Relaxed structures: Al3NP2

In Al3NP2, every P atom was replaced by As or Sb. Each began in the structure of Al3NP2, and the atoms and the lattice relaxed within its symmetry.

Al3NP2 (P3m1), relaxed in SCAN (VASP):
{"group": "P3m1", "cell": {"a": 3.605, "c": 8.947}, "sites": [["Al", "1a", 0, 0, 0.7028], ["Al", "1b", "1/3", "2/3", 0.9707], ["Al", "1c", "2/3", "1/3", 0.3344], ["N", "1a", 0, 0, 0.9138], ["P", "1b", "1/3", "2/3", 0.2318], ["P", "1c", "2/3", "1/3", 0.5964]]}

Al3NAs2 (P3m1), unstable to distortion according to a learned potential, relaxed in SCAN (VASP):
{"group": "P3m1", "cell": {"a": 3.712, "c": 9.19}, "sites": [["Al", "1a", 0, 0, 0.7075], ["Al", "1b", "1/3", "2/3", 0.9662], ["Al", "1c", "2/3", "1/3", 0.3355], ["As", "1b", "1/3", "2/3", 0.2296], ["As", "1c", "2/3", "1/3", 0.599], ["N", "1a", 0, 0, 0.9123]]}

Al3NAs2 (P3m1), unstable to distortion according to a learned potential, relaxed in LDA (CP2K):
{"group": "P3m1", "cell": {"a": 3.679, "c": 9.147}, "sites": [["Al", "1a", 0, 0, 0.7088], ["Al", "1b", "1/3", "2/3", 0.965], ["Al", "1c", "2/3", "1/3", 0.3353], ["As", "1b", "1/3", "2/3", 0.2288], ["As", "1c", "2/3", "1/3", 0.5988], ["N", "1a", 0, 0, 0.9132]]}

Al3NSb2 (P3m1), unstable to distortion according to a learned potential, relaxed in LDA (Quantum ESPRESSO):
{"group": "P3m1", "cell": {"a": 3.872, "c": 9.944}, "sites": [["Al", "1a", 0, 0, 0.7271], ["Al", "1b", "1/3", "2/3", 0.9521], ["Al", "1c", "2/3", "1/3", 0.3387], ["N", "1a", 0, 0, 0.9134], ["Sb", "1b", "1/3", "2/3", 0.2184], ["Sb", "1c", "2/3", "1/3", 0.6003]]}

Al3NSb2 (P3m1), unstable to distortion according to a learned potential, relaxed in SCAN (VASP):
{"group": "P3m1", "cell": {"a": 3.945, "c": 9.947}, "sites": [["Al", "1a", 0, 0, 0.7253], ["Al", "1b", "1/3", "2/3", 0.9539], ["Al", "1c", "2/3", "1/3", 0.3369], ["N", "1a", 0, 0, 0.9121], ["Sb", "1b", "1/3", "2/3", 0.2207], ["Sb", "1c", "2/3", "1/3", 0.6012]]}

Al3NAs2 (P3m1), held on the lattice of Al3NP2, relaxed in r2SCAN (VASP):
{"group": "P3m1", "cell": {"a": 3.609, "c": 8.958}, "sites": [["Al", "1a", 0, 0, 0.7091], ["Al", "1b", "1/3", "2/3", 0.9648], ["Al", "1c", "2/3", "1/3", 0.3354], ["As", "1b", "1/3", "2/3", 0.2271], ["As", "1c", "2/3", "1/3", 0.5977], ["N", "1a", 0, 0, 0.9159]]}

Al3NAs2 (P3m1), held on the lattice of Al3NP2, relaxed in PBE (VASP):
{"group": "P3m1", "cell": {"a": 3.634, "c": 9.014}, "sites": [["Al", "1a", 0, 0, 0.7104], ["Al", "1b", "1/3", "2/3", 0.9631], ["Al", "1c", "2/3", "1/3", 0.3353], ["As", "1b", "1/3", "2/3", 0.2262], ["As", "1c", "2/3", "1/3", 0.5979], ["N", "1a", 0, 0, 0.9171]]}

Al3NAs2 (P3m1), held on the lattice of Al3NP2, relaxed in SCAN (VASP):
{"group": "P3m1", "cell": {"a": 3.604, "c": 8.943}, "sites": [["Al", "1a", 0, 0, 0.7089], ["Al", "1b", "1/3", "2/3", 0.9646], ["Al", "1c", "2/3", "1/3", 0.3355], ["As", "1b", "1/3", "2/3", 0.2272], ["As", "1c", "2/3", "1/3", 0.5978], ["N", "1a", 0, 0, 0.9159]]}

Al3NAs2 (P3m1), held on the lattice of Al3NP2, relaxed in LDA (CP2K):
{"group": "P3m1", "cell": {"a": 3.579, "c": 8.891}, "sites": [["Al", "1a", 0, 0, 0.71], ["Al", "1b", "1/3", "2/3", 0.9633], ["Al", "1c", "2/3", "1/3", 0.3355], ["As", "1b", "1/3", "2/3", 0.2266], ["As", "1c", "2/3", "1/3", 0.598], ["N", "1a", 0, 0, 0.9167]]}
